In3Al4As4Bi3 (R3m)

This crystal was modelled from In3Al4As4Sb3 (R3m; itself made from AlAs by substitution) by replacing Sb by Bi.

We optimised the atoms and lattice with plane-wave r2SCAN in VASP, keeping the symmetry. For comparison we relaxed it with PBEsol (VASP) and the machine-learned potential SevenNet-0.

Computing times, on virtual CPUs of a shared AMD EPYC server
Method | k-points | One run
r2SCAN (VASP) | 7×7×7 | 3.6 min on 16 CPUs
PBEsol (VASP) | 7×7×7 | 3.6 min on 8 CPUs
HSE06 (VASP) | 4×4×4 | 84 min on 16 CPUs
SevenNet-0 | n/a | under 1 s on 1 CPU
One run is the wall time to compute the 14-atom cell from scratch, at fixed geometry with those k-points, plus any analysis of its bands, orbitals and charges, which differs between methods. Semilocal runs correct the energies, forces and stresses of HSE06 (VASP) for a coarse k-mesh, and a single run's time leaves them out.

Property | r2SCAN | PBEsol | SevenNet-0
Formation energy (eV/atom) | −0.244 | −0.090 | −0.148
Volume per atom (Å³) | 29.09 | 28.89 | 30.09
Bulk modulus (GPa) | n/a | n/a | 42

It has no band gap in r2SCAN.

At 0 K, SevenNet-0 finds no imaginary vibration in a supercell of 56 atoms.

The crystal is trigonal, R3m (No. 160, hexagonal axes), with a = 4.341 Å, c = 74.857 Å. Its sites are Al 3a (0, 0, 0.0087), 3a (0, 0, 0.7176), 3a (0, 0, 0.4263), 3a (0, 0, 0.5699); As 3a (0, 0, 0.0416), 3a (0, 0, 0.7505), 3a (0, 0, 0.4591), 3a (0, 0, 0.1727); In 3a (0, 0, 0.1373), 3a (0, 0, 0.8510), 3a (0, 0, 0.2903); Bi 3a (0, 0, 0.8900), 3a (0, 0, 0.6064), 3a (0, 0, 0.3287).